Relaxed structures: In2Ga3AlN6

Biaxial strain was applied to In2Ga3AlN6 in the (100) plane. Positive strain is tensile. Indices refer to the conventional cell of the ordered crystal (Cm). The atoms and the rest of the lattice relaxed, so that the only stress is the imposed one.

In2Ga3AlN6 (Cm), -1.2% biaxial strain in the (100) plane, relaxed in PBE (VASP):
{"group": "Cm", "cell": {"a": 12.386, "b": 3.269, "c": 7.771, "beta": 104.64}, "sites": [["Al", "2a", 0.0516, 0.5, 0.1089], ["Ga", "2a", 0.1063, 0.5, 0.7268], ["Ga", "2a", 0.3946, 0.5, 0.7767], ["Ga", "2a", 0.4509, 0.5, 0.3915], ["In", "2a", 0.2216, 0, 0.4493], ["In", "2a", 0.2784, 0, 0.0533], ["N", "2a", 0.0884, 0, 0.5818], ["N", "2a", 0.1346, 0, 0.1676], ["N", "2a", 0.2613, 0.5, 0.8731], ["N", "2a", 0.3345, 0.5, 0.5192], ["N", "2a", 0.4415, 0, 0.2436], ["N", "2a", 0.4864, 0, 0.8583]]}

In2Ga3AlN6 (Cm), +1.2% biaxial strain in the (100) plane, relaxed in PBE (VASP):
{"group": "Cm", "cell": {"a": 12.2, "b": 3.349, "c": 7.96, "beta": 105.39}, "sites": [["Al", "2a", 0.0513, 0.5, 0.1086], ["Ga", "2a", 0.1063, 0.5, 0.7246], ["Ga", "2a", 0.3949, 0.5, 0.7763], ["Ga", "2a", 0.4503, 0.5, 0.3912], ["In", "2a", 0.2215, 0, 0.447], ["In", "2a", 0.2774, 0, 0.0497], ["N", "2a", 0.0894, 0, 0.5837], ["N", "2a", 0.1338, 0, 0.167], ["N", "2a", 0.2625, 0.5, 0.8767], ["N", "2a", 0.3337, 0.5, 0.5204], ["N", "2a", 0.4421, 0, 0.2464], ["N", "2a", 0.4868, 0, 0.8583]]}

In2Ga3AlN6 (Cm), +2.4% biaxial strain in the (100) plane, relaxed in PBE (VASP):
{"group": "Cm", "cell": {"a": 12.115, "b": 3.388, "c": 8.055, "beta": 105.81}, "sites": [["Al", "2a", 0.0512, 0.5, 0.1085], ["Ga", "2a", 0.1063, 0.5, 0.7238], ["Ga", "2a", 0.395, 0.5, 0.7761], ["Ga", "2a", 0.4499, 0.5, 0.3913], ["In", "2a", 0.2215, 0, 0.446], ["In", "2a", 0.2768, 0, 0.0481], ["N", "2a", 0.09, 0, 0.5846], ["N", "2a", 0.1334, 0, 0.1665], ["N", "2a", 0.2632, 0.5, 0.8784], ["N", "2a", 0.3332, 0.5, 0.5208], ["N", "2a", 0.4425, 0, 0.2477], ["N", "2a", 0.487, 0, 0.8582]]}

In2Ga3AlN6 (Cm), +2.4% biaxial strain in the (100) plane, other dimensions held, relaxed in PBE (VASP):
{"group": "Cm", "cell": {"a": 12.307, "b": 3.388, "c": 8.055, "beta": 105.36}, "sites": [["Al", "2a", 0.0512, 0.5, 0.1087], ["Ga", "2a", 0.1065, 0.5, 0.7245], ["Ga", "2a", 0.3946, 0.5, 0.7762], ["Ga", "2a", 0.4504, 0.5, 0.3918], ["In", "2a", 0.2219, 0, 0.4467], ["In", "2a", 0.2772, 0, 0.0492], ["N", "2a", 0.0897, 0, 0.5834], ["N", "2a", 0.1338, 0, 0.167], ["N", "2a", 0.2624, 0.5, 0.8773], ["N", "2a", 0.3335, 0.5, 0.5206], ["N", "2a", 0.442, 0, 0.2464], ["N", "2a", 0.4868, 0, 0.8583]]}
